Relaxed structures: Ti2GaC

In Ti2GaC, every Ga atom was replaced by Si, Ge, In or Sn. Each began in the structure of Ti2GaC, and the atoms and the lattice relaxed within its symmetry.

Ti2GaC (R3m), relaxed in vdW-DF2 (VASP):
{"group": "R3m", "cell": {"a": 3.135, "c": 20.594}, "sites": [["C", "3a", 0, 0, 0.6118], ["Ga", "3a", 0, 0, 0.4436], ["Ti", "3a", 0, 0, 0.2208], ["Ti", "3a", 0, 0, 0.9999]]}

Ti2GaC (R3m), relaxed in HSE12s (our DFT code):
{"group": "R3m", "cell": {"a": 3.039, "c": 20.203}, "sites": [["C", "3a", 0, 0, 0.3884], ["Ga", "3a", 0, 0, 0.5561], ["Ti", "3a", 0, 0, 0.0002], ["Ti", "3a", 0, 0, 0.7791]]}

Ti2SiC (R3m), relaxed in PBEsol (our DFT code):
{"group": "R3m", "cell": {"a": 3.001, "c": 19.393}, "sites": [["C", "3a", 0, 0, 0.3885], ["Si", "3a", 0, 0, 0.5568], ["Ti", "3a", 0, 0, 0.7832], ["Ti", "3a", 0, 0, 0.9953]]}

Ti2SiC (R3m), relaxed in vdW-DF2 (VASP):
{"group": "R3m", "cell": {"a": 3.103, "c": 19.73}, "sites": [["C", "3a", 0, 0, 0.3881], ["Si", "3a", 0, 0, 0.5571], ["Ti", "3a", 0, 0, 0.7832], ["Ti", "3a", 0, 0, 0.9954]]}

Ti2SiC (R3m), relaxed in HSE06 (our DFT code):
{"group": "R3m", "cell": {"a": 3.012, "c": 19.386}, "sites": [["C", "3a", 0, 0, 0.6115], ["Si", "3a", 0, 0, 0.4431], ["Ti", "3a", 0, 0, 0.0045], ["Ti", "3a", 0, 0, 0.2171]]}

Ti2SiC (R3m), relaxed in HSE12s (our DFT code):
{"group": "R3m", "cell": {"a": 3.007, "c": 19.354}, "sites": [["C", "3a", 0, 0, 0.6115], ["Si", "3a", 0, 0, 0.4431], ["Ti", "3a", 0, 0, 0.0044], ["Ti", "3a", 0, 0, 0.2172]]}

Ti2GeC (R3m), relaxed in vdW-DF2 (VASP):
{"group": "R3m", "cell": {"a": 3.147, "c": 20.095}, "sites": [["C", "3a", 0, 0, 0.6119], ["Ge", "3a", 0, 0, 0.443], ["Ti", "3a", 0, 0, 0.0022], ["Ti", "3a", 0, 0, 0.2192]]}

Ti2GeC (R3m), relaxed in HSE06 (our DFT code):
{"group": "R3m", "cell": {"a": 3.05, "c": 19.604}, "sites": [["C", "3a", 0, 0, 0.3884], ["Ge", "3a", 0, 0, 0.5569], ["Ti", "3a", 0, 0, 0.7811], ["Ti", "3a", 0, 0, 0.9973]]}

Ti2GeC (R3m), relaxed in HSE12s (our DFT code):
{"group": "R3m", "cell": {"a": 3.044, "c": 19.577}, "sites": [["C", "3a", 0, 0, 0.6116], ["Ge", "3a", 0, 0, 0.4431], ["Ti", "3a", 0, 0, 0.0026], ["Ti", "3a", 0, 0, 0.2189]]}

Ti2InC (R3m), relaxed in vdW-DF2 (VASP):
{"group": "R3m", "cell": {"a": 3.205, "c": 21.742}, "sites": [["C", "3a", 0, 0, 0.6117], ["In", "3a", 0, 0, 0.4437], ["Ti", "3a", 0, 0, 0.2254], ["Ti", "3a", 0, 0, 0.9954]]}

Ti2InC (R3m), relaxed in HSE06 (our DFT code):
{"group": "R3m", "cell": {"a": 3.11, "c": 21.275}, "sites": [["C", "3a", 0, 0, 0.6115], ["In", "3a", 0, 0, 0.4439], ["Ti", "3a", 0, 0, 0.2251], ["Ti", "3a", 0, 0, 0.9956]]}

Ti2InC (R3m), relaxed in HSE12s (our DFT code):
{"group": "R3m", "cell": {"a": 3.104, "c": 21.269}, "sites": [["C", "3a", 0, 0, 0.6115], ["In", "3a", 0, 0, 0.4439], ["Ti", "3a", 0, 0, 0.2252], ["Ti", "3a", 0, 0, 0.9956]]}

Ti2SnC (R3m), relaxed in r2SCAN (our DFT code):
{"group": "R3m", "cell": {"a": 3.15, "c": 20.827}, "sites": [["C", "3a", 0, 0, 0.3885], ["Sn", "3a", 0, 0, 0.5567], ["Ti", "3a", 0, 0, 0.0023], ["Ti", "3a", 0, 0, 0.7763]]}

Ti2SnC (R3m), relaxed in PBEsol (our DFT code):
{"group": "R3m", "cell": {"a": 3.125, "c": 20.678}, "sites": [["C", "3a", 0, 0, 0.6114], ["Sn", "3a", 0, 0, 0.4434], ["Ti", "3a", 0, 0, 0.2237], ["Ti", "3a", 0, 0, 0.9978]]}

Ti2SnC (R3m), relaxed in vdW-DF2 (VASP):
{"group": "R3m", "cell": {"a": 3.235, "c": 21.27}, "sites": [["C", "3a", 0, 0, 0.3883], ["Sn", "3a", 0, 0, 0.5568], ["Ti", "3a", 0, 0, 0.0032], ["Ti", "3a", 0, 0, 0.7755]]}

Ti2SnC (R3m), relaxed in HSE06 (our DFT code):
{"group": "R3m", "cell": {"a": 3.135, "c": 20.696}, "sites": [["C", "3a", 0, 0, 0.3885], ["Sn", "3a", 0, 0, 0.5567], ["Ti", "3a", 0, 0, 0.0023], ["Ti", "3a", 0, 0, 0.7762]]}

Ti2SnC (R3m), relaxed in HSE12s (our DFT code):
{"group": "R3m", "cell": {"a": 3.13, "c": 20.675}, "sites": [["C", "3a", 0, 0, 0.6115], ["Sn", "3a", 0, 0, 0.4433], ["Ti", "3a", 0, 0, 0.2238], ["Ti", "3a", 0, 0, 0.9976]]}

Ti2SnC (R3m), held on the lattice of Ti2GaC, relaxed in r2SCAN (our DFT code):
{"group": "R3m", "cell": {"a": 3.059, "c": 20.195}, "sites": [["C", "3a", 0, 0, 0.6114], ["Sn", "3a", 0, 0, 0.4435], ["Ti", "3a", 0, 0, 0.222], ["Ti", "3a", 0, 0, 0.9993]]}

Ti2SnC (R3m), held on the lattice of Ti2GaC, relaxed in PBEsol (our DFT code):
{"group": "R3m", "cell": {"a": 3.037, "c": 20.074}, "sites": [["C", "3a", 0, 0, 0.3887], ["Sn", "3a", 0, 0, 0.5565], ["Ti", "3a", 0, 0, 0.0006], ["Ti", "3a", 0, 0, 0.778]]}

Ti2SnC (R3m), held on the lattice of Ti2GaC, relaxed in vdW-DF2 (VASP):
{"group": "R3m", "cell": {"a": 3.135, "c": 20.594}, "sites": [["C", "3a", 0, 0, 0.3885], ["Sn", "3a", 0, 0, 0.5566], ["Ti", "3a", 0, 0, 0.0013], ["Ti", "3a", 0, 0, 0.7774]]}

Ti2SnC (R3m), held on the lattice of Ti2GaC, relaxed in HSE06 (our DFT code):
{"group": "R3m", "cell": {"a": 3.045, "c": 20.198}, "sites": [["C", "3a", 0, 0, 0.3887], ["Sn", "3a", 0, 0, 0.5565], ["Ti", "3a", 0, 0, 0.0009], ["Ti", "3a", 0, 0, 0.7776]]}

Ti2SnC (R3m), held on the lattice of Ti2GaC, relaxed in HSE12s (our DFT code):
{"group": "R3m", "cell": {"a": 3.039, "c": 20.202}, "sites": [["C", "3a", 0, 0, 0.6113], ["Sn", "3a", 0, 0, 0.4434], ["Ti", "3a", 0, 0, 0.2224], ["Ti", "3a", 0, 0, 0.999]]}
